Computed properties of KLaIrO4 (I4mm)

The starting structure is that of Sr2IrO4 (I4/mmm), with Sr replaced by equal parts of K and La in one ordered arrangement.

How was it computed?
PBEsol: plane-wave DFT (VASP), gave the structure
SevenNet-l3i5: machine-learned potential, relaxed for itself

Computing times, on virtual CPUs of a shared server
Method | k-points | One run
PBEsol (VASP) | 10×10×10 | 4.4 min on 1 CPU
r2SCAN+rVV10 (VASP) | 10×10×10 | 2.7 min on 4 CPUs
SevenNet-l3i5 | n/a | under 1 s on 1 CPU
One run is the wall time to compute the 7-atom cell from scratch, at fixed geometry with those k-points, plus any analysis of its bands, orbitals and charges, which differs between methods.

The density of states is a broadened average over interpolated bands, and can be 20% or more from the value at the Fermi level itself. The k-mesh alone can make changes of about 3% in the density of states, so its trend here is hardly resolved.

Where are the atoms?
The crystal is tetragonal (I4mm). Its primitive cell in extended XYZ format, in Å:
7
Lattice="1.1149 -2.5263 2.7613 -1.1149 2.5263 2.7613 -4.6091 -5.0523 0" pbc="T T T"
O -5.014 -3.722 1.381
O -5.014 -3.722 4.142
O -0.87 -3.402 2.761
O -3.952 -1.744 2.761
K -1.683 -0.743 2.761
La -2.912 -4.303 2.761
Ir 1.008 -2.574 2.761

What does the calculation predict?
Formation energy (eV/atom): PBEsol gives −1.920, SevenNet-l3i5 gives −1.842
Volume per atom (Å³): PBEsol gives 13.63, SevenNet-l3i5 gives 14.27
Bulk modulus (GPa): SevenNet-l3i5 gives 122
Density of states at E_F (states/eV per atom): PBEsol gives 0.52

It has no band gap in PBEsol, and the states at the Fermi level are mainly Ir d and O p.

What is known of its stability?
At 0 K, SevenNet-l3i5 finds it unstable, with imaginary vibration in a supercell of 56 atoms (down to 54i cm⁻¹).